Relaxed structures from a DFT study of Sb on Ta's site in LiTaO3 (R3c)

They can include metastable forms and reference structures, such as a clean host or a free molecule. Learned potentials proposed many of the starting structures, and made any amorphous part.

A periodic cell (Li38O114SbTa37, charge -2), relaxed in r2SCAN:
190
Lattice="7.706 10.3812 4.6005 12.8434 -1.483 -4.6005 -5.1374 11.8642 -4.6005" pbc="T T T"
Li 7.707 10.383 -9.103
O 8.455 8.895 -7.623
O 6.047 10.476 -7.624
O 8.62 11.772 -7.625
Li 7.686 13.343 -6.85
Li 5.156 8.88 -6.847
Li 10.281 8.919 -6.847
Ta 10.268 5.937 -6.181
Ta 2.579 10.384 -6.18
Ta 10.274 14.82 -6.18
Sb 7.707 10.381 -6.129
O 12.203 3.006 -5.224
O 9.263 4.61 -5.223
O 6.762 5.713 -5.219
O 11.917 5.712 -5.226
O 4.384 7.406 -5.191
O 9.642 7.454 -5.207
O 6.579 8.8 -5.182
O 11.946 8.99 -5.19
O 1.559 9.069 -5.225
O -0.927 10.175 -5.225
O 4.206 10.169 -5.208
O 9.641 10.194 -5.181
O 1.932 11.919 -5.224
O 12.223 11.896 -5.218
O 6.899 12.149 -5.18
O 4.138 13.533 -5.219
O 9.274 13.519 -5.207
O 11.927 14.613 -5.224
O 6.793 14.747 -5.191
O 9.645 16.361 -5.226
O 11.846 17.961 -5.224
Li 10.28 2.969 -4.552
Li 7.711 7.367 -4.552
Li 0.003 11.857 -4.552
Li 5.094 11.883 -4.551
Li 10.314 11.89 -4.551
Li 12.839 16.314 -4.551
Li 2.538 7.426 -4.537
Li 12.85 7.38 -4.537
Li 7.733 16.334 -4.537
Ta 10.271 0 -3.875
Ta 7.705 4.44 -3.879
Ta 12.861 4.448 -3.889
Ta -0.008 8.882 -3.889
Ta 5.176 8.877 -3.884
Ta 10.275 8.94 -3.884
Ta -2.564 13.35 -3.875
Ta 7.67 13.325 -3.884
Ta 12.853 13.348 -3.879
Ta 2.564 13.353 -3.879
Ta 10.267 17.81 -3.888
Ta 15.415 17.791 -3.875
O 8.605 -0.189 -2.928
O 5.801 1.533 -2.92
O 10.915 1.542 -2.915
O 3.578 3.119 -2.928
O 8.706 3.137 -2.919
O 13.854 3.12 -2.924
O 6.052 4.246 -2.925
O 11.197 4.245 -2.939
O 3.206 5.95 -2.899
O 8.338 5.991 -2.933
O 13.509 5.969 -2.922
O 0.986 7.562 -2.922
O 11.327 7.55 -2.922
O -1.654 8.687 -2.923
O 3.447 8.661 -2.922
O 8.62 8.695 -2.929
O 13.795 8.698 -2.899
O 0.648 10.427 -2.939
O 5.79 10.433 -2.929
O 16.061 10.436 -2.929
O -1.552 12.022 -2.915
O 3.591 12.029 -2.933
O 8.71 12.015 -2.93
O 13.847 12.014 -2.925
O 0.935 13.138 -2.919
O 11.193 13.122 -2.933
O 16.322 13.155 -2.92
O -1.897 14.888 -2.928
O 3.222 14.881 -2.925
O 8.348 14.931 -2.921
O 13.481 14.867 -2.919
O 16.412 16.444 -2.928
O 0.998 16.455 -2.92
O 6.12 16.495 -2.899
O 11.276 16.471 -2.939
O 3.482 17.587 -2.928
O 8.627 17.611 -2.922
O 13.758 17.579 -2.915
O 10.921 19.334 -2.924
O 6.089 7.55 -2.825
O 10.968 10.394 -2.824
O 6.065 13.199 -2.823
Li 7.721 1.493 -2.257
Li 0.003 5.926 -2.26
Li 10.277 5.941 -2.284
Li 15.416 5.936 -2.259
Li 2.578 10.373 -2.284
Li 7.707 10.38 -2.254
Li 0.003 14.81 -2.257
Li 10.266 14.825 -2.284
Li 15.395 14.836 -2.258
Li 7.701 19.279 -2.26
Li 5.122 5.913 -2.237
Li 12.868 10.375 -2.236
Li 5.13 14.853 -2.235
Ta 0.016 2.963 -1.575
Ta 5.141 2.964 -1.58
Ta 10.308 2.979 -1.565
Ta 2.584 7.433 -1.592
Ta 7.696 7.413 -1.576
Ta 12.822 7.417 -1.592
Ta 17.977 7.428 -1.575
Ta -0.003 11.828 -1.565
Ta 5.143 11.874 -1.576
Ta 10.282 11.854 -1.576
Ta 15.414 11.866 -1.58
Ta 2.567 16.312 -1.58
Ta 7.716 16.291 -1.592
Ta 12.817 16.333 -1.565
Ta 5.129 20.749 -1.575
O 1.684 2.776 -0.667
O 17.306 8.966 -0.667
O 4.133 19.4 -0.666
O 1.94 0.05 -0.636
O 4.155 1.636 -0.64
O 6.791 2.768 -0.62
O 4.501 4.5 -0.626
O 9.616 4.52 -0.637
O 1.556 6.089 -0.631
O 6.724 6.082 -0.594
O 11.849 6.089 -0.609
O 4.213 7.196 -0.61
O 9.358 7.22 -0.627
O 14.5 7.199 -0.632
O 1.92 8.94 -0.609
O 7.064 8.948 -0.615
O 12.213 8.947 -0.61
O 4.145 10.532 -0.626
O 9.27 10.54 -0.614
O 14.403 10.545 -0.627
O 19.538 10.551 -0.635
O 1.677 11.657 -0.637
O 6.788 11.654 -0.614
O 11.921 11.678 -0.595
O 17.057 11.677 -0.64
O 4.476 13.382 -0.594
O 9.619 13.391 -0.627
O 14.758 13.394 -0.62
O 1.573 14.98 -0.62
O 6.697 14.999 -0.61
O 11.828 14.965 -0.636
O 4.218 16.098 -0.627
O 9.353 16.113 -0.609
O 1.91 17.829 -0.64
O 7.066 17.854 -0.631
O 1.645 20.541 -0.635
Li 7.716 4.447 0.041
Li 2.577 4.457 0.025
Li 5.136 8.891 0.04
Li 10.282 8.898 0.04
Li 15.401 8.899 0.024
Li 2.564 13.339 0.041
Li 7.703 13.351 0.04
Li 12.841 13.354 0.04
Li 5.142 17.783 0.025
Ta 5.143 5.93 0.733
Ta 10.27 5.935 0.715
Ta 2.576 10.383 0.715
Ta 7.707 10.38 0.726
Ta 12.843 10.385 0.733
Ta 5.135 14.826 0.733
Ta 10.275 14.822 0.715
O 3.494 5.731 1.682
O 5.787 7.463 1.673
O 10.921 7.474 1.66
O 3.583 9.05 1.66
O 8.706 9.054 1.678
O 13.841 9.057 1.681
O 6.059 10.179 1.678
O 11.194 10.176 1.674
O 8.356 11.909 1.678
O 6.141 13.503 1.673
O 8.617 14.618 1.66
O 5.786 16.354 1.682
Li 10.281 11.863 2.35
Li 7.704 7.408 2.351
Li 5.136 11.868 2.35

A periodic cell (Li38O114SbTa37, charge -1, atomic moments summing to 0.9 μB), relaxed in r2SCAN:
190
Lattice="7.706 10.3812 4.6005 12.8434 -1.483 -4.6005 -5.1374 11.8642 -4.6005" pbc="T T T"
Li 7.707 10.385 -9.136
O 8.413 8.924 -7.567
O 6.095 10.497 -7.57
O 8.613 11.719 -7.571
Li 5.149 8.883 -6.843
Li 10.282 8.91 -6.841
Li 7.693 13.35 -6.849
Ta 10.272 5.936 -6.178
Ta 2.577 10.377 -6.177
Sb 7.706 10.381 -6.19
Ta 10.272 14.823 -6.177
O 12.201 3.013 -5.223
O 9.272 4.607 -5.221
O 6.776 5.72 -5.219
O 11.922 5.723 -5.222
O 4.459 7.444 -5.212
O 9.628 7.456 -5.212
O 6.656 8.943 -5.204
O 11.875 9.035 -5.21
O 1.566 9.06 -5.22
O -0.92 10.175 -5.222
O 4.214 10.18 -5.209
O 9.476 10.19 -5.202
O 1.926 11.914 -5.224
O 12.21 11.905 -5.22
O 6.985 12.005 -5.198
O 4.137 13.516 -5.219
O 9.279 13.505 -5.212
O 11.925 14.621 -5.222
O 6.789 14.662 -5.212
O 9.635 16.36 -5.222
O 11.843 17.955 -5.221
Li 10.277 2.964 -4.562
Li 2.561 7.415 -4.555
Li 7.701 7.404 -4.563
Li 12.848 7.404 -4.555
Li 0.002 11.861 -4.562
Li 5.132 11.873 -4.56
Li 10.288 11.863 -4.562
Li 7.714 16.319 -4.555
Li 12.845 16.311 -4.561
Ta 10.273 0.001 -3.876
Ta 7.707 4.448 -3.878
Ta 12.85 4.448 -3.882
Ta -0.004 8.889 -3.881
Ta 5.166 8.9 -3.89
Ta 10.258 8.919 -3.889
Ta -2.564 13.345 -3.876
Ta 2.569 13.344 -3.878
Ta 7.694 13.32 -3.89
Ta 12.842 13.346 -3.878
Ta 10.271 17.801 -3.88
Ta 15.411 17.794 -3.876
O 8.619 -0.199 -2.923
O 5.789 1.532 -2.921
O 10.919 1.534 -2.918
O 3.573 3.123 -2.922
O 8.708 3.128 -2.92
O 13.849 3.124 -2.919
O 6.058 4.245 -2.921
O 11.197 4.246 -2.926
O 3.213 5.97 -2.916
O 8.351 5.981 -2.921
O 13.495 5.978 -2.923
O 0.999 7.57 -2.921
O 6.126 7.566 -2.888
O 11.291 7.578 -2.923
O -1.65 8.69 -2.92
O 3.487 8.677 -2.925
O 8.624 8.695 -2.915
O 13.773 8.695 -2.915
O 0.648 10.426 -2.927
O 5.788 10.427 -2.915
O 10.935 10.42 -2.89
O 16.058 10.431 -2.925
O -1.562 12.022 -2.915
O 3.574 12.023 -2.919
O 8.707 12.019 -2.913
O 13.844 12.021 -2.919
O 0.924 13.139 -2.921
O 11.195 13.138 -2.92
O 16.328 13.145 -2.92
O 6.059 13.157 -2.889
O -1.912 14.881 -2.924
O 3.217 14.877 -2.923
O 8.342 14.888 -2.926
O 13.486 14.875 -2.922
O 1.002 16.465 -2.919
O 6.133 16.478 -2.913
O 11.274 16.47 -2.924
O 16.412 16.461 -2.922
O 3.487 17.589 -2.924
O 8.625 17.595 -2.923
O 13.762 17.585 -2.917
O 10.921 19.329 -2.92
Li 7.71 1.486 -2.26
Li 0 5.929 -2.263
Li 5.134 5.926 -2.256
Li 10.278 5.939 -2.271
Li 15.413 5.93 -2.263
Li 2.576 10.371 -2.271
Li 7.706 10.38 -2.255
Li 12.849 10.378 -2.255
Li 0.003 14.822 -2.26
Li 5.135 14.833 -2.255
Li 10.265 14.826 -2.271
Li 15.405 14.829 -2.261
Li 7.706 19.278 -2.263
Ta 0.006 2.963 -1.575
Ta 5.139 2.964 -1.579
Ta 10.288 2.969 -1.574
Ta 2.58 7.424 -1.589
Ta 7.702 7.412 -1.578
Ta 12.83 7.416 -1.589
Ta 17.98 7.418 -1.574
Ta 0 11.847 -1.573
Ta 5.14 11.866 -1.578
Ta 10.279 11.858 -1.577
Ta 15.413 11.862 -1.58
Ta 2.57 16.311 -1.579
Ta 7.711 16.297 -1.589
Ta 12.832 16.319 -1.573
Ta 5.135 20.756 -1.574
O 1.931 0.048 -0.626
O 4.14 1.64 -0.627
O 1.659 2.767 -0.634
O 6.787 2.761 -0.619
O 4.496 4.498 -0.623
O 9.626 4.504 -0.627
O 1.566 6.094 -0.623
O 6.71 6.087 -0.61
O 11.842 6.089 -0.619
O 4.218 7.204 -0.616
O 9.355 7.211 -0.62
O 14.491 7.205 -0.624
O 1.925 8.947 -0.621
O 7.064 8.945 -0.616
O 12.203 8.948 -0.617
O 17.325 8.95 -0.635
O 4.139 10.538 -0.618
O 9.273 10.54 -0.614
O 14.41 10.54 -0.621
O 19.543 10.544 -0.626
O 1.658 11.658 -0.625
O 6.787 11.656 -0.615
O 11.925 11.664 -0.611
O 17.06 11.661 -0.628
O 4.488 13.392 -0.613
O 9.629 13.393 -0.62
O 14.768 13.394 -0.62
O 1.569 14.987 -0.618
O 6.702 14.989 -0.615
O 11.839 14.98 -0.624
O 4.218 16.105 -0.622
O 9.357 16.107 -0.62
O 1.923 17.841 -0.628
O 7.067 17.844 -0.625
O 4.139 19.423 -0.633
O 1.648 20.548 -0.625
Li 7.709 4.445 0.039
Li 2.572 4.452 0.034
Li 5.139 8.894 0.037
Li 10.278 8.897 0.037
Li 15.408 8.895 0.035
Li 2.568 13.345 0.039
Li 7.706 13.345 0.037
Li 12.846 13.347 0.039
Li 5.142 17.789 0.035
Ta 5.138 5.93 0.725
Ta 10.274 5.931 0.719
Ta 2.57 10.379 0.719
Ta 7.706 10.379 0.726
Ta 12.843 10.379 0.725
Ta 5.137 14.828 0.725
Ta 10.274 14.827 0.719
O 3.491 5.724 1.682
O 5.784 7.462 1.678
O 10.922 7.468 1.673
O 3.575 9.053 1.676
O 8.708 9.055 1.682
O 13.847 9.058 1.684
O 6.058 10.176 1.681
O 11.196 10.175 1.679
O 8.354 11.911 1.68
O 6.139 13.506 1.68
O 8.621 14.622 1.674
O 5.782 16.361 1.681
Li 7.705 7.411 2.339
Li 5.137 11.864 2.338
Li 10.277 11.862 2.338

A periodic cell (Li16O48SbTa15, charge +2), relaxed in r2SCAN:
80
Lattice="5.1374 -8.8982 0 -5.1374 -8.8982 0 -5.1374 -2.9661 -9.201" pbc="T T T"
Li -2.563 -16.288 -9.093
Ta -5.158 -14.841 -8.52
Ta -7.616 -10.335 -8.519
Ta -2.565 -10.347 -8.506
Ta -5.145 -5.944 -8.46
O -4.227 -19.329 -7.592
O -4.539 -13.255 -7.582
O -4.203 -10.565 -7.558
O -4.114 -16.111 -7.524
O -6.777 -15.049 -7.532
O -1.639 -14.99 -7.46
O -6.773 -11.699 -7.471
O -1.525 -11.713 -7.481
O -1.884 -8.85 -7.535
O -7.063 -8.818 -7.525
O -4.131 -7.234 -7.482
O -4.508 -4.389 -7.387
Li -2.638 -13.328 -7.28
Li -5.115 -17.655 -6.88
Li -5.148 -8.861 -6.829
Li -2.556 -4.513 -6.829
Sb 0.134 -11.683 -6.376
Ta -5.193 -11.849 -6.26
Ta -2.533 -7.444 -6.197
Ta -2.598 -16.268 -6.14
O -3.435 -12.004 -5.317
O -3.582 -17.651 -5.229
O -3.316 -14.769 -5.184
O -6.085 -13.154 -5.206
O -0.675 -10.428 -5.176
O -5.752 -10.327 -5.236
O -3.575 -8.702 -5.207
O -6.089 -7.666 -5.224
O -0.895 -7.682 -5.233
O -3.095 -5.874 -5.222
O -3.503 -3.151 -5.209
Li -4.873 -6.266 -4.722
Li -2.543 -10.31 -4.556
Li -0.083 -5.982 -4.61
Li -2.544 -19.256 -4.55
O -0.984 -13.874 -4.37
Ta -2.815 -13.185 -3.957
Ta -5.158 -8.925 -3.875
Ta 0.027 -8.914 -3.869
Ta -2.548 -4.425 -3.88
O -1.465 -14.52 -3.087
O -4.504 -7.328 -2.963
O -1.653 -17.998 -2.914
O -2.016 -11.784 -2.928
O -4.155 -10.205 -2.886
O 1.016 -10.225 -2.887
O -1.644 -9.112 -2.94
O 0.644 -7.381 -2.892
O -1.548 -5.764 -2.906
O -1.872 -2.889 -2.934
O -4.283 -13.507 -2.849
O 1.031 -13.503 -2.821
Li -0.073 -11.873 -2.382
Li -2.564 -7.433 -2.397
Li 2.546 -7.508 -2.222
Li -0.016 -2.904 -2.176
Ta 0.113 -14.804 -1.578
Ta -2.569 -10.351 -1.565
Ta 2.579 -10.423 -1.587
Ta -0.012 -5.932 -1.569
O -1.019 -16.091 -0.708
O -0.642 -13.29 -0.65
O 1.603 -11.697 -0.576
O -3.574 -11.648 -0.552
O -0.911 -10.58 -0.646
O 1.998 -8.856 -0.6
O -3.212 -8.803 -0.629
O -0.96 -7.289 -0.593
O -3.428 -6.1 -0.616
O 1.665 -6.132 -0.631
O -0.907 -1.699 -0.595
O -0.631 -4.415 -0.546
Li -5.148 -8.869 -0.224
Li 0.093 -8.948 -0.059
Li -2.558 -13.315 0.001

A periodic cell (Li16O48SbTa15, charge +2), relaxed in HSE06:
80
Lattice="5.1374 -8.8982 0 -5.1374 -8.8982 0 -5.1374 -2.9661 -9.201" pbc="T T T"
Li -2.665 -16.359 -9.132
Li -7.678 -16.137 -9.149
Li -5.131 -11.878 -9.133
Ta -2.65 -10.2 -8.698
Ta -5.278 -6.083 -8.633
Ta -5.105 -14.835 -8.472
Ta -7.708 -10.402 -8.422
O -5.104 -4.079 -7.718
O -1.249 -12.178 -7.554
O -4.13 -16.153 -7.499
O -6.758 -15.063 -7.523
O -1.681 -15.086 -7.533
O -4.483 -13.332 -7.484
O -6.649 -11.686 -7.502
O -4.075 -10.674 -7.52
O -7.061 -8.869 -7.486
O -1.937 -8.885 -7.508
O -4.151 -7.14 -7.518
O -4.185 -19.476 -7.36
Li -5.154 -17.755 -6.907
Li -2.587 -13.489 -6.796
Li -5.126 -8.901 -6.817
Li -7.419 -13.372 -6.729
Ta -2.563 -16.341 -6.161
Ta -5.06 -11.862 -6.165
Ta -2.564 -7.406 -6.187
Sb 0.053 -11.765 -6.025
O -3.186 -5.846 -5.259
O -3.592 -17.618 -5.18
O -3.146 -14.777 -5.201
O -6.1 -13.169 -5.204
O -3.44 -12.084 -5.191
O -5.702 -10.331 -5.235
O -0.76 -10.273 -5.19
O -3.583 -8.695 -5.229
O -6.069 -7.63 -5.197
O -0.943 -7.604 -5.192
O -3.391 -3.171 -5.24
O -0.907 -13.157 -5.095
Li -5.085 -14.805 -4.746
Li -7.629 -10.362 -4.594
Li -5.119 -5.938 -4.59
Li -2.626 -10.357 -4.54
Ta -5.119 -8.888 -3.874
Ta -0.034 -8.896 -3.878
Ta -2.573 -4.451 -3.882
Ta -2.538 -13.341 -3.838
O -1.639 -18.04 -2.953
O -1.951 -2.928 -2.953
O -1.558 -14.668 -2.879
O -4.202 -13.562 -2.891
O 0.962 -13.576 -2.89
O -4.109 -10.182 -2.899
O 0.97 -10.222 -2.932
O -1.634 -9.084 -2.867
O -4.509 -7.372 -2.891
O 0.667 -7.382 -2.881
O -1.586 -5.81 -2.913
O -1.956 -11.823 -2.834
Li -2.517 -16.349 -2.557
Li -5.159 -11.804 -2.429
Li -0.016 -11.876 -2.227
Li -2.628 -7.455 -2.214
Ta -0.081 -5.995 -1.702
Ta 0.018 -14.819 -1.564
Ta 2.524 -10.39 -1.617
Ta -2.548 -10.364 -1.543
O -0.957 -1.772 -0.733
O -0.984 -16.166 -0.584
O -0.628 -13.304 -0.61
O 1.549 -11.7 -0.63
O -0.926 -10.587 -0.581
O -3.189 -8.823 -0.58
O 1.972 -8.84 -0.622
O -0.989 -7.22 -0.581
O -3.517 -6.17 -0.559
O 1.61 -6.033 -0.584
O -0.71 -4.45 -0.631
O -3.607 -11.584 -0.5
Li -5.137 -8.95 -0.27

A periodic cell (Li16O48SbTa15), relaxed in HSE06:
80
Lattice="5.1374 -8.8982 0 -5.1374 -8.8982 0 -5.1374 -2.9661 -9.201" pbc="T T T"
Li -5.128 -11.864 -9.178
Li -7.702 -7.422 -9.177
Li -2.568 -7.416 -9.179
Ta -5.138 -14.83 -8.478
Ta -7.692 -10.386 -8.486
Ta -2.573 -10.372 -8.485
Ta -5.143 -5.941 -8.483
O -4.212 -19.498 -7.504
O -4.131 -16.134 -7.511
O -6.77 -15.047 -7.516
O -1.631 -15.048 -7.522
O -4.507 -13.301 -7.519
O -6.699 -11.684 -7.516
O -1.549 -11.698 -7.506
O -4.196 -10.602 -7.517
O -7.08 -8.852 -7.521
O -1.94 -8.851 -7.527
O -4.13 -7.236 -7.515
O -4.498 -4.398 -7.5
Li -2.555 -13.369 -6.869
Li -5.137 -8.9 -6.874
Li -0.013 -8.897 -6.859
Li -2.563 -4.446 -6.868
Ta -2.571 -16.316 -6.173
Ta -5.134 -11.873 -6.176
Sb 0.003 -11.862 -6.23
Ta -2.568 -7.414 -6.173
O -3.565 -17.622 -5.211
O -3.192 -14.785 -5.223
O -6.139 -13.17 -5.215
O -1.006 -13.195 -5.226
O -3.506 -12.072 -5.204
O -5.758 -10.333 -5.224
O -0.644 -10.325 -5.222
O -3.572 -8.722 -5.217
O -6.07 -7.632 -5.217
O -0.932 -7.635 -5.218
O -3.194 -5.892 -5.217
O -3.483 -3.171 -5.217
Li -0.005 -14.827 -4.585
Li -2.562 -10.371 -4.571
Li 2.568 -10.385 -4.58
Li 0.005 -5.933 -4.574
Ta -2.543 -13.339 -3.896
Ta -5.138 -8.898 -3.88
Ta -0.002 -8.924 -3.891
Ta -2.588 -4.435 -3.894
O -1.632 -18.015 -2.917
O -1.556 -14.652 -2.918
O -4.185 -13.572 -2.917
O 0.939 -13.562 -2.906
O -1.939 -11.821 -2.907
O -4.129 -10.202 -2.913
O 1.008 -10.205 -2.904
O -1.636 -9.118 -2.921
O -4.507 -7.369 -2.919
O 0.62 -7.385 -2.918
O -1.566 -5.742 -2.914
O -1.935 -2.918 -2.921
Li 0.001 -11.867 -2.27
Li -2.567 -7.411 -2.283
Li 2.566 -7.417 -2.281
Li 0.007 -2.97 -2.284
Ta -0.002 -14.835 -1.582
Ta -2.563 -10.377 -1.58
Ta 2.571 -10.387 -1.579
Ta 0.001 -5.934 -1.607
O -1.007 -16.139 -0.62
O -0.625 -13.301 -0.618
O -3.571 -11.677 -0.603
O 1.568 -11.691 -0.614
O -0.931 -10.594 -0.613
O 1.956 -8.861 -0.607
O -3.195 -8.85 -0.62
O -1.011 -7.231 -0.615
O -3.511 -6.152 -0.603
O 1.633 -6.163 -0.613
O -0.613 -4.407 -0.613
O -0.927 -1.704 -0.615
Li -0.002 -17.789 0

A periodic cell (Li16O48SbTa15, charge -1, net moment 1 μB), relaxed in HSE06:
80
Lattice="5.1374 -8.8982 0 -5.1374 -8.8982 0 -5.1374 -2.9661 -9.201" pbc="T T T"
Li -5.137 -11.851 -9.19
Li -7.686 -7.419 -9.182
Li -2.575 -7.427 -9.186
Li 0.003 -11.86 -9.13
Ta -5.139 -14.831 -8.48
Ta -7.691 -10.376 -8.481
Ta -2.582 -10.376 -8.483
Ta -5.133 -5.943 -8.482
O -4.213 -19.427 -7.584
O -1.614 -11.728 -7.577
O -4.437 -4.438 -7.575
O -4.133 -16.139 -7.518
O -1.634 -15.052 -7.514
O -6.769 -15.043 -7.519
O -4.5 -13.303 -7.524
O -6.695 -11.688 -7.51
O -4.212 -10.593 -7.524
O -7.066 -8.848 -7.522
O -1.939 -8.849 -7.52
O -4.13 -7.253 -7.518
Li -2.547 -13.357 -6.858
Li -5.138 -8.898 -6.886
Li -0.013 -8.903 -6.864
Li -2.565 -4.431 -6.852
Ta -2.581 -16.308 -6.172
Ta -5.132 -11.882 -6.174
Sb 0.002 -11.865 -6.196
Ta -2.559 -7.407 -6.173
O -3.571 -17.633 -5.22
O -3.233 -14.811 -5.211
O -1.056 -13.299 -5.204
O -6.103 -13.19 -5.213
O -3.495 -12.072 -5.214
O -5.75 -10.338 -5.217
O -0.714 -10.242 -5.191
O -3.573 -8.713 -5.212
O -6.078 -7.639 -5.211
O -0.936 -7.595 -5.207
O -3.203 -5.886 -5.222
O -3.364 -3.161 -5.199
Li -7.688 -10.373 -4.579
Li -2.579 -10.374 -4.574
Li -5.135 -5.944 -4.579
Li -0.001 -5.928 -4.53
Ta -2.536 -13.346 -3.888
Ta -5.138 -8.899 -3.883
Ta -0.01 -8.924 -3.888
Ta -2.588 -4.426 -3.887
O -1.631 -18.019 -2.921
O -1.574 -14.662 -2.883
O -4.204 -13.572 -2.929
O 0.925 -13.555 -2.919
O -1.926 -11.816 -2.919
O -4.125 -10.201 -2.919
O 1.008 -10.22 -2.916
O -1.632 -9.099 -2.88
O -4.51 -7.367 -2.924
O 0.63 -7.375 -2.919
O -1.549 -5.752 -2.931
O -1.92 -2.93 -2.884
Li 0.001 -11.864 -2.26
Li -2.549 -7.389 -2.257
Li 2.544 -7.414 -2.256
Li 0.016 -2.987 -2.263
Ta -0.001 -14.84 -1.576
Ta -2.569 -10.374 -1.578
Ta 2.575 -10.385 -1.577
Ta 0.002 -5.931 -1.616
O -0.999 -16.139 -0.617
O -0.621 -13.302 -0.615
O -3.571 -11.701 -0.638
O 1.564 -11.688 -0.612
O -0.932 -10.6 -0.611
O -3.198 -8.858 -0.616
O 1.934 -8.849 -0.641
O -1.015 -7.235 -0.636
O 1.64 -6.155 -0.633
O -3.489 -6.139 -0.64
O -0.62 -4.408 -0.625
O -0.934 -1.698 -0.612

A periodic cell (Li16O48SbTa15, charge -2), relaxed in HSE06:
80
Lattice="5.1374 -8.8982 0 -5.1374 -8.8982 0 -5.1374 -2.9661 -9.201" pbc="T T T"
Li -5.145 -11.842 -9.192
Li -7.674 -7.417 -9.186
Li -2.579 -7.44 -9.189
Li 0.004 -11.859 -9.084
Ta -5.138 -14.832 -8.476
Ta -7.688 -10.364 -8.482
Ta -2.591 -10.377 -8.482
Ta -5.127 -5.953 -8.484
O -4.209 -19.36 -7.654
O -1.673 -11.756 -7.639
O -4.381 -4.476 -7.642
O -4.138 -16.146 -7.522
O -1.639 -15.058 -7.514
O -6.774 -15.035 -7.522
O -4.492 -13.302 -7.529
O -6.689 -11.688 -7.512
O -4.225 -10.584 -7.526
O -7.053 -8.842 -7.524
O -1.94 -8.843 -7.521
O -4.131 -7.269 -7.519
Li -2.532 -13.363 -6.854
Li -5.138 -8.899 -6.892
Li -0.025 -8.915 -6.858
Li -2.568 -4.414 -6.847
Ta -2.592 -16.305 -6.168
Ta -5.129 -11.894 -6.167
Ta -2.551 -7.401 -6.167
Sb 0.001 -11.861 -6.14
O -3.575 -17.643 -5.226
O -3.284 -14.841 -5.2
O -1.127 -13.435 -5.189
O -6.052 -13.22 -5.203
O -3.485 -12.069 -5.219
O -5.74 -10.342 -5.211
O -0.8 -10.115 -5.175
O -3.574 -8.702 -5.205
O -6.087 -7.645 -5.204
O -0.937 -7.537 -5.195
O -3.212 -5.878 -5.226
O -3.206 -3.151 -5.18
Li -7.671 -10.359 -4.564
Li -2.601 -10.365 -4.559
Li -5.134 -5.965 -4.566
Li -0.002 -5.928 -4.497
Ta -2.526 -13.359 -3.887
Ta -5.138 -8.9 -3.888
Ta -0.029 -8.928 -3.89
Ta -2.581 -4.406 -3.886
O -1.634 -18.022 -2.925
O -4.223 -13.571 -2.936
O 0.913 -13.545 -2.938
O -1.912 -11.812 -2.937
O -4.121 -10.201 -2.924
O 1.005 -10.231 -2.933
O -4.512 -7.364 -2.93
O 0.642 -7.361 -2.925
O -1.54 -5.768 -2.937
O -1.593 -14.672 -2.842
O -1.631 -9.077 -2.838
O -1.9 -2.943 -2.839
Li 0.001 -11.864 -2.268
Li 0.023 -3.001 -2.251
Li -2.542 -7.376 -2.245
Li 2.53 -7.414 -2.244
Ta 0.001 -14.84 -1.573
Ta -2.57 -10.377 -1.577
Ta 2.576 -10.385 -1.575
Ta 0.002 -5.931 -1.629
O -3.571 -11.729 -0.671
O 1.912 -8.836 -0.673
O -3.464 -6.125 -0.675
O -0.99 -16.137 -0.615
O -0.618 -13.3 -0.613
O 1.56 -11.685 -0.608
O -0.933 -10.604 -0.607
O -3.2 -8.868 -0.613
O -1.01 -7.242 -0.648
O 1.642 -6.148 -0.643
O -0.627 -4.411 -0.636
O -0.941 -1.691 -0.608

A periodic cell (Li16O48SbTa15, charge +1, net moment 1 μB), relaxed in HSE06:
80
Lattice="5.1374 -8.8982 0 -5.1374 -8.8982 0 -5.1374 -2.9661 -9.201" pbc="T T T"
Li -2.58 -16.309 -9.184
Li -5.111 -11.901 -9.17
Li -2.574 -7.419 -9.166
Ta -5.159 -14.843 -8.488
Ta -7.67 -10.375 -8.503
Ta -2.577 -10.369 -8.483
Ta -5.133 -5.938 -8.487
O -4.225 -19.418 -7.544
O -4.113 -16.104 -7.5
O -6.776 -15.054 -7.513
O -1.614 -15.008 -7.5
O -4.541 -13.287 -7.536
O -6.719 -11.669 -7.493
O -1.558 -11.721 -7.465
O -4.192 -10.609 -7.506
O -1.937 -8.855 -7.528
O -7.069 -8.834 -7.533
O -4.128 -7.231 -7.51
O -4.49 -4.364 -7.513
Li -2.667 -13.369 -7.051
Li -5.15 -17.719 -6.871
Li -5.124 -8.902 -6.865
Li -2.548 -4.464 -6.861
Sb 0.064 -11.781 -6.321
Ta -2.541 -16.32 -6.185
Ta -5.132 -11.876 -6.17
Ta -2.577 -7.427 -6.172
O -3.561 -17.595 -5.209
O -3.114 -14.737 -5.226
O -6.144 -13.174 -5.207
O -3.483 -12.104 -5.214
O -5.759 -10.343 -5.217
O -0.629 -10.347 -5.223
O -3.569 -8.733 -5.212
O -6.053 -7.647 -5.22
O -0.926 -7.646 -5.23
O -3.185 -5.897 -5.211
O -3.501 -3.163 -5.232
O -0.867 -13.235 -5.148
Li -2.542 -10.4 -4.603
Li 2.568 -10.388 -4.572
Li -0.027 -5.963 -4.61
Li -5.071 -6.047 -4.526
Ta -5.144 -8.924 -3.876
Ta -0.003 -8.916 -3.891
Ta -2.594 -4.443 -3.888
Ta -2.658 -13.356 -3.817
O -1.635 -18.02 -2.912
O -1.597 -14.644 -2.893
O 0.903 -13.564 -2.933
O -4.252 -13.532 -2.879
O -1.926 -11.829 -2.936
O -4.131 -10.214 -2.905
O 1.008 -10.191 -2.901
O -1.637 -9.119 -2.927
O -4.526 -7.369 -2.926
O 0.611 -7.354 -2.928
O -1.587 -5.743 -2.892
O -1.951 -2.921 -2.924
Li -0.001 -11.861 -2.271
Li -2.595 -7.423 -2.316
Li 2.56 -7.432 -2.281
Li -0.04 -2.933 -2.247
Ta -0.008 -14.838 -1.58
Ta -2.56 -10.381 -1.589
Ta 2.561 -10.396 -1.58
Ta -0.028 -5.954 -1.574
O -1.01 -16.147 -0.615
O -0.63 -13.309 -0.609
O -3.568 -11.679 -0.604
O 1.563 -11.694 -0.61
O -0.928 -10.604 -0.627
O 1.963 -8.87 -0.588
O -3.182 -8.85 -0.622
O -1.001 -7.266 -0.605
O -3.503 -6.152 -0.623
O 1.619 -6.171 -0.603
O -0.622 -4.417 -0.584
O -0.924 -1.717 -0.628
Li -5.134 -8.913 -0.103
